Relaxed structures: SnFBr

In SnFBr, one F atom in 12 was replaced by O or Cl. All runs used one cell of 36 atoms, in which the atoms and the lattice relaxed.

O substituting for F in SnFBr (P21/m), 1 in 12, relaxed in r2SCAN+rVV10:
36
Lattice="8.4378 -0.0153 -6.2954 -6.0824 -8.7238 0.4656 -3.7801 8.7443 -5.3702" pbc="T T T"
F -1.404 1.094 -10.524
Br 2.302 3.284 -9.933
Br 2.31 7.702 -9.935
Sn -1.117 -1.08 -9.653
Sn -1.189 3.304 -9.694
Br 4.706 1.137 -7.624
Sn 2.045 -3.171 -7.369
Sn 2.032 1.38 -7.37
Sn 2.027 5.171 -7.359
Br -1.385 -3.276 -7.151
Br -1.393 1.121 -7.099
Br -1.405 5.433 -7.106
Sn -4.057 0.99 -6.891
F 2.297 -5.503 -6.486
F 2.345 -1.165 -6.475
O 2.278 3.273 -6.491
F -3.752 -1.01 -5.998
F -3.799 3.324 -6.024
F 2.347 -3.327 -5.157
F 2.366 1.05 -5.162
F -3.711 -3.238 -4.688
F -3.748 1.157 -4.688
F -3.755 5.483 -4.691
Sn 2.651 -1.071 -4.322
Br -0.073 -5.457 -4.08
Br -0.01 -1.105 -4.089
Sn -3.469 -5.46 -3.966
Br -0.059 3.246 -4.02
Sn -3.429 3.263 -3.873
Sn -3.456 -1.122 -3.838
Br -6.111 -1.146 -3.632
Sn -0.287 -3.278 -1.509
Sn -0.295 1.102 -1.516
Br -3.718 -7.637 -1.265
Br -3.732 -3.277 -1.266
F 0.005 -1.098 -0.654

O substituting for F in SnFBr (P21/m), 1 in 12, relaxed in rVV10 (doubtful: it relaxed to a cell whose proportions differ from the given one's by over 8%):
36
Lattice="8.2983 0.0028 -6.5703 -5.9599 -8.907 0.5409 -3.6132 8.9046 -5.4903" pbc="T T T"
F -1.216 1.102 -10.827
Br 1.969 3.346 -10.202
Br 2.067 7.894 -10.184
Sn -1.122 3.338 -9.959
Sn -1.055 -1.11 -9.918
Br 5.027 1.18 -7.953
Sn 2.149 -3.265 -7.616
Sn 2.139 1.386 -7.583
Sn 2.135 5.296 -7.583
Br -0.932 -3.336 -7.402
Br -0.959 1.104 -7.379
Br -0.958 5.507 -7.384
Sn -3.833 1.041 -7.077
F 2.29 -5.598 -6.718
F 2.294 -1.181 -6.693
O 2.267 3.342 -6.693
F -3.674 -1.043 -6.158
F -3.682 3.372 -6.186
F 2.394 -3.392 -5.325
F 2.415 1.068 -5.309
F -3.544 -3.296 -4.771
F -3.579 1.168 -4.794
F -3.574 5.578 -4.8
Sn 2.58 -1.117 -4.467
Br -0.375 -5.534 -4.138
Br -0.275 -1.118 -4.134
Br -0.382 3.306 -4.113
Sn -3.439 -5.567 -4.028
Sn -3.413 -1.111 -3.924
Sn -3.393 3.342 -3.937
Br -6.247 -1.213 -3.603
Sn -0.213 -3.338 -1.583
Sn -0.191 1.108 -1.586
Br -3.287 -7.856 -1.316
Br -3.282 -3.281 -1.318
F -0.049 -1.117 -0.691

Cl substituting for F in SnFBr (P21/m), 1 in 12, relaxed in r2SCAN+rVV10:
36
Lattice="8.7858 0.0457 -6.2677 -6.3428 -9.0366 0.5547 -3.7757 9.0047 -5.1933" pbc="T T T"
F -1.113 1.189 -10.171
Br 2.574 3.563 -10.085
Br 2.745 8.118 -9.938
Sn -0.964 -1.261 -9.279
Sn -0.925 3.242 -9.251
Br 4.695 1.213 -7.425
Sn 2.143 6.092 -7.395
Sn 2.072 0.708 -7.332
Sn 2.201 -3.622 -7.156
Br -1.552 -3.257 -6.878
Br -1.402 1.203 -6.803
Br -1.335 5.638 -6.846
Sn -4.046 1.281 -6.655
Cl 1.819 3.468 -6.709
F 2.59 -5.595 -6.281
F 2.549 -1.192 -6.34
F -3.791 -0.884 -5.874
F -3.643 3.477 -5.812
F -3.575 7.928 -5.787
F 2.348 1.071 -5.096
F 2.646 -3.367 -4.994
F -3.899 -3.119 -4.672
F -3.806 1.282 -4.492
F -3.667 5.722 -4.473
Sn 2.799 -1.314 -4.137
Br 0.173 -5.56 -4.048
Br 0.149 -1.202 -4.008
Br -0.052 3.292 -3.808
Sn -3.756 -5.971 -3.651
Sn -3.551 -1.253 -3.635
Br -6.203 -1.12 -3.599
Sn -3.627 3.269 -3.512
Sn -0.206 -3.471 -1.448
Sn -0.244 0.946 -1.386
Br -3.964 -3.371 -1.314
Br -3.946 -7.893 -1.217

Cl substituting for F in SnFBr (P21/m), 1 in 12, relaxed in rVV10:
36
Lattice="8.4089 0.0183 -6.4277 -6.101 -9.0506 0.4868 -3.7927 9.0716 -5.5371" pbc="T T T"
F -1.282 1.166 -10.702
Br 2.02 3.522 -10.389
Br 2.123 8.146 -10.256
Sn -1.181 -1.114 -9.855
Sn -1.153 3.402 -9.756
Br 4.766 1.209 -7.839
Sn 2.061 6.022 -7.714
Sn 2.026 0.749 -7.632
Sn 2.083 -3.545 -7.411
Br -1.257 -3.308 -7.333
Br -1.276 1.096 -7.281
Br -1.24 5.767 -7.332
Sn -4.037 1.306 -7.063
Cl 1.557 3.415 -6.933
F 2.365 -1.259 -6.6
F 2.347 -5.682 -6.517
F -3.857 -0.945 -6.228
F -3.715 3.495 -6.216
F 2.368 1.051 -5.315
F 2.5 -3.443 -5.164
F -3.679 -3.225 -4.95
F -3.799 1.256 -4.814
F -3.744 5.73 -4.803
Sn 2.61 -1.16 -4.3
Br -0.201 -5.582 -4.1
Br -0.18 -1.118 -4.093
Sn -3.507 -1.185 -3.964
Sn -3.626 -5.789 -3.916
Br -0.301 3.315 -3.917
Sn -3.63 3.404 -3.897
Br -6.3 -1.311 -3.717
Br -3.56 -3.418 -1.532
Sn -0.227 -3.367 -1.523
Br -3.583 -7.885 -1.437
Sn -0.264 1.102 -1.45
F 0.043 -1.108 -0.655
